Relaxed structures: NbFe4Rh

In NbFe4Rh, one Nb atom in 4 was replaced by Mn, Mo or Hf. All runs used one cell of 24 atoms, in which the atoms and the lattice relaxed.

NbFe4Rh (F-43m), spin-polarized, relaxed in PBEsol:
{"group": "F-43m", "cell": {"a": 6.624}, "sites": [["Fe", "16e", 0.1248, 0.1248, 0.6248], ["Nb", "4a", 0, 0, 0], ["Rh", "4c", 0.25, 0.25, 0.25]]}

NbFe4Rh (F-43m), spin-polarized, relaxed in r2SCAN (doubtful):
{"group": "F-43m", "cell": {"a": 6.791}, "sites": [["Fe", "16e", 0.1249, 0.1249, 0.6249], ["Nb", "4a", 0, 0, 0], ["Rh", "4c", 0.25, 0.25, 0.25]]}

NbFe4Rh (F-43m), spin-polarized, relaxed in HSE06 (doubtful):
{"group": "F-43m", "cell": {"a": 6.89}, "sites": [["Fe", "16e", 0.1244, 0.1244, 0.6244], ["Nb", "4a", 0, 0, 0], ["Rh", "4c", 0.25, 0.25, 0.25]]}

Mn substituting for Nb in NbFe4Rh (F-43m), 1 in 4, spin-polarized, relaxed in PBEsol (doubtful):
{"group": "P-43m", "cell": {"a": 6.599}, "sites": [["Fe", "4e", 0.3749, 0.3749, 0.6251], ["Fe", "12i", 0.1231, 0.1231, 0.6273], ["Mn", "1a", 0, 0, 0], ["Nb", "3c", 0, 0.5, 0.5], ["Rh", "4e", 0.246, 0.246, 0.246]]}

Mn substituting for Nb in NbFe4Rh (F-43m), 1 in 4, spin-polarized, relaxed in r2SCAN (doubtful):
{"group": "P-43m", "cell": {"a": 6.795}, "sites": [["Fe", "4e", 0.375, 0.375, 0.625], ["Fe", "12i", 0.1248, 0.1248, 0.6248], ["Mn", "1a", 0, 0, 0], ["Nb", "3c", 0, 0.5, 0.5], ["Rh", "4e", 0.2455, 0.2455, 0.2455]]}

Mn substituting for Nb in NbFe4Rh (F-43m), 1 in 4, spin-polarized, relaxed in HSE06 (doubtful):
{"group": "P-43m", "cell": {"a": 6.893}, "sites": [["Fe", "4e", 0.3753, 0.3753, 0.6247], ["Fe", "12i", 0.1245, 0.1245, 0.6249], ["Mn", "1a", 0, 0, 0], ["Nb", "3c", 0, 0.5, 0.5], ["Rh", "4e", 0.2474, 0.2474, 0.2474]]}

Mo substituting for Nb in NbFe4Rh (F-43m), 1 in 4, spin-polarized, relaxed in PBEsol (doubtful):
{"group": "P-43m", "cell": {"a": 6.6}, "sites": [["Fe", "4e", 0.3749, 0.3749, 0.6251], ["Fe", "12i", 0.1232, 0.1232, 0.6268], ["Mo", "1a", 0, 0, 0], ["Nb", "3c", 0, 0.5, 0.5], ["Rh", "4e", 0.2486, 0.2486, 0.2486]]}

Mo substituting for Nb in NbFe4Rh (F-43m), 1 in 4, spin-polarized, relaxed in r2SCAN (doubtful):
{"group": "P-43m", "cell": {"a": 6.771}, "sites": [["Fe", "4e", 0.3745, 0.3745, 0.6255], ["Fe", "12i", 0.1241, 0.1241, 0.6266], ["Mo", "1a", 0, 0, 0], ["Nb", "3c", 0, 0.5, 0.5], ["Rh", "4e", 0.2487, 0.2487, 0.2487]]}

Hf substituting for Nb in NbFe4Rh (F-43m), 1 in 4, spin-polarized, relaxed in PBEsol:
{"group": "P-43m", "cell": {"a": 6.649}, "sites": [["Fe", "4e", 0.3757, 0.3757, 0.6243], ["Fe", "12i", 0.1266, 0.1266, 0.6225], ["Hf", "1a", 0, 0, 0], ["Nb", "3c", 0, 0.5, 0.5], ["Rh", "4e", 0.2506, 0.2506, 0.2506]]}

Hf substituting for Nb in NbFe4Rh (F-43m), 1 in 4, spin-polarized, relaxed in r2SCAN (doubtful):
{"group": "P-43m", "cell": {"a": 6.813}, "sites": [["Fe", "4e", 0.3757, 0.3757, 0.6243], ["Fe", "12i", 0.1262, 0.1262, 0.6224], ["Hf", "1a", 0, 0, 0], ["Nb", "3c", 0, 0.5, 0.5], ["Rh", "4e", 0.2479, 0.2479, 0.2479]]}

Hf substituting for Nb in NbFe4Rh (F-43m), 1 in 4, spin-polarized, relaxed in HSE06 (doubtful):
{"group": "P-43m", "cell": {"a": 6.914}, "sites": [["Fe", "4e", 0.377, 0.377, 0.623], ["Fe", "12i", 0.1276, 0.1276, 0.6201], ["Hf", "1a", 0, 0, 0], ["Nb", "3c", 0, 0.5, 0.5], ["Rh", "4e", 0.2424, 0.2424, 0.2424]]}
